Rb2Ga2As2O (C2/m)

This crystal was derived from Rb2In2As2O (C2/m) by replacing In by Ga.

Method
VASP relaxed the cell in r2SCAN, with PBE PAW potentials (O, Ga_d, As, Rb_sv), a 520 eV cutoff, Gaussian smearing of 0.02 eV. That geometry also served for the hybrid HSE06 (VASP). A copy was also relaxed with PBEsol (VASP).

Computing times, on virtual CPUs of a shared Intel Xeon server
Method | k-points | One run
r2SCAN (VASP) | 6×6×4 | 3.3 min on 4 CPUs
PBEsol (VASP) | 6×6×4 | 4.5 min on 1 CPU
DD-RSH-CAM (VASP) | 4×4×2 | 5.5 min on 16 CPUs
HSE06 (VASP) | 4×4×2 | 6.9 min on 16 CPUs
One run is the wall time to compute the 7-atom cell from scratch, at fixed geometry with those k-points, plus any analysis of its bands, orbitals and charges, which differs between methods. One run of DD-RSH-CAM (VASP) leaves out the run for its permittivity. Semilocal runs correct the energies, forces and stresses of HSE06 (VASP) for a coarse k-mesh, and a single run's time leaves them out.

The HSE06 k-mesh is coarse, which can put its gap about 0.05 eV off.

Structure
The crystal is monoclinic (C2/m). Its primitive cell in JSON:
{"lattice_angstrom": [[6.1019, -2.0291, -0.0686], [6.1019, 2.0291, -0.0686], [-3.9953, 0.0, 6.9776]], "species": ["O", "As", "As", "Rb", "Rb", "Ga", "Ga"], "fractional": [[0.0, 0.0, 0.0], [0.2036, 0.2036, 0.7678], [0.7964, 0.7964, 0.2322], [0.4441, 0.4441, 0.6824], [0.5559, 0.5559, 0.3176], [0.17, 0.17, 0.0569], [0.83, 0.83, 0.9431]]}

Stability
At 0 K, PBEsol finds no imaginary vibration at the zone centre.

Properties
Property | Method and value
Band gap (eV) | r2SCAN gives 1.31, HSE06 gives 1.72, PBEsol gives 0.93
Formation energy (eV/atom) | r2SCAN gives −0.999, PBEsol gives −0.855
Volume per atom (Å³) | r2SCAN gives 24.53, PBEsol gives 24.00
Bulk modulus (GPa) | r2SCAN gives 34, PBEsol gives 32
Harmonic-mean electron mass (m_e) | r2SCAN gives 0.279, HSE06 gives 0.272, PBEsol gives 0.249
Shear modulus (GPa) | r2SCAN gives 23, PBEsol gives 22

In r2SCAN the gap is indirect; the valence edge is mainly As p; the conduction edge is mainly Ga s and As p.